Relaxed structures: Au2CuSn3

Films of Au2CuSn3 were cut with (010) or (110) faces. Each has the bulk's composition, and bare surfaces. Indices refer to the conventional cell of the ordered crystal (Cmcm). On the hexagonal axes of the simpler crystal in which Cu and Au aren't told apart, (010) is of the type {10-10} and (110) is of the type {21-30}. The in-plane lattice was held at the bulk's, and all atoms relaxed.

The (010) surface of Au2CuSn3 (Cmcm), 11.2 Å film, relaxed in r2SCAN:
12
Lattice="5.4647 0 0 0 4.2657 0 0 0 23.0129" pbc="T T F"
Sn 4.099 0 6.722
Au 2.736 2.133 7.963
Au 5.461 2.133 7.963
Sn 1.366 0 9.125
Sn 4.099 2.133 10.526
Cu 0 0 11.506
Cu 2.732 0 11.506
Sn 1.366 2.133 12.487
Sn 4.099 0 13.888
Au 0.004 2.133 15.05
Au 2.728 2.133 15.05
Sn 1.366 0 16.291

The (010) surface of Au2CuSn3 (Cmcm), 11.2 Å film, relaxed in PBEsol:
12
Lattice="5.4218 0 0 0 4.24 0 0 0 23.0129" pbc="T T F"
Sn 4.066 0 6.747
Au 0.001 2.12 7.966
Au 2.71 2.12 7.966
Sn 1.355 0 9.163
Sn 4.066 2.12 10.511
Cu 0 0 11.506
Cu 2.711 0 11.506
Sn 1.355 2.12 12.502
Sn 4.066 0 13.85
Au 2.712 2.12 15.046
Au 5.421 2.12 15.046
Sn 1.355 0 16.266

The (110) surface of Au2CuSn3 (Cmcm), 8.3 Å film, relaxed in r2SCAN:
24
Lattice="5.4647 0 0 0 11.3326 0 0 0 20.8672" pbc="T T F"
Sn 1.366 1.593 6.734
Au 2.749 4.095 7.222
Au 5.448 4.095 7.222
Sn 4.099 6.662 7.427
Sn 1.366 8.698 7.815
Sn 4.099 1.899 8.442
Cu 0.129 11.08 8.386
Cu 2.603 11.08 8.386
Sn 1.366 4.704 9.512
Au 0.013 7.183 9.925
Au 2.72 7.183 9.925
Sn 4.099 9.676 10.046
Sn 1.366 0.108 10.821
Au 2.745 2.6 10.942
Au 5.452 2.6 10.942
Sn 4.099 5.08 11.355
Sn 1.366 7.884 12.425
Cu 2.862 10.036 12.481
Cu 5.336 10.036 12.481
Sn 4.099 1.086 13.052
Sn 1.366 3.122 13.44
Au 0.016 5.688 13.645
Au 2.716 5.688 13.645
Sn 4.099 8.191 14.134

The (110) surface of Au2CuSn3 (Cmcm), 8.3 Å film, relaxed in PBEsol:
24
Lattice="5.4218 0 0 0 11.2777 0 0 0 20.8672" pbc="T T F"
Sn 1.355 1.571 6.783
Au 2.727 4.048 7.202
Au 5.406 4.048 7.202
Sn 4.066 6.582 7.439
Sn 1.355 8.66 7.855
Cu 0.109 11.011 8.384
Cu 2.602 11.011 8.384
Sn 4.066 1.897 8.492
Sn 1.355 4.67 9.487
Au 0.01 7.13 9.92
Au 2.701 7.13 9.92
Sn 4.066 9.614 10.067
Sn 1.355 0.123 10.8
Au 2.721 2.606 10.947
Au 5.412 2.606 10.947
Sn 4.066 5.066 11.38
Sn 1.355 7.839 12.375
Cu 2.82 10.003 12.483
Cu 5.313 10.003 12.483
Sn 4.066 1.076 13.012
Sn 1.355 3.154 13.428
Au 0.016 5.688 13.666
Au 2.695 5.688 13.666
Sn 4.066 8.165 14.085
